Orthorhombic BaSn2Te3 from first principles

This crystal was derived from SrSn2Te3 (Immm) by replacing Sr by Ba.

Method
We optimised the atoms and lattice with plane-wave HSE06 in VASP, keeping the symmetry. We then ran LAK (VASP) on the result. For comparison we relaxed it with r2SCAN (VASP) and the machine-learned potential PET-OMat-S.

Computing times, on virtual CPUs of a shared Intel Xeon server
Method | k-points | One run
HSE06 (VASP) | 3×3×3 | not given
r2SCAN (VASP) | 6×6×6 | not given
LAK (VASP) | 6×6×6 | not given
TASK (GPAW) | 6×6×6 | 11 min on 2 CPUs
RS-DDH (VASP) | 4×4×4 | not given
PET-OMat-S | n/a | under 1 s on 1 CPU
One run is the wall time to compute the 6-atom cell from scratch, at fixed geometry with those k-points, plus any analysis of its bands, orbitals and charges, which differs between methods. One run of RS-DDH (VASP) leaves out the run for its permittivity. Semilocal runs correct the energies, forces and stresses of HSE06 (VASP) for a coarse k-mesh, and a single run's time leaves them out.

A machine-learned potential finds that this structure, once disturbed, distorts and gains at least 9 meV per atom. Spin-orbit coupling is left out of the properties listed below, though the crystal holds Te. The HSE06 k-mesh is coarse, which can put its gap about 0.1 eV off.

Structure
The crystal is orthorhombic (Immm). Its primitive cell in POSCAR format:
BaSn2Te3
1.0
-4.6418 0 0
0 6.6217 0
2.3209 -3.3109 -7.0622
Ba Sn Te
1 2 3
Direct
0 0 0
0.6653 0.6653 0.3307
0.3347 0.3347 0.6693
0 0.5 0
0.3183 0.8183 0.6367
0.6817 0.1817 0.3633

Ba has 6 Te at 3.31 to 3.46 Å; Sn has 6 Te at 3.17 to 3.32 Å.

Properties
Property | Method and value
Band gap (eV) | HSE06 gives 1.10, r2SCAN gives 0.90, LAK gives 0.85
Formation energy (eV/atom) | HSE06 gives −0.807, r2SCAN gives −0.820, PET-OMat-S gives −0.749
Volume per atom (Å³) | HSE06 gives 36.18, r2SCAN gives 36.52, PET-OMat-S gives 37.09
Harmonic-mean electron mass (m_e) | r2SCAN gives 0.147
Harmonic-mean hole mass (m_e) | r2SCAN gives 0.17
Highest TO phonon at Γ (cm⁻¹) | PET-OMat-S gives 138

In HSE06 the gap is indirect.

Stability
At 0 K, PBEsol in the program VASP finds it unstable against strain.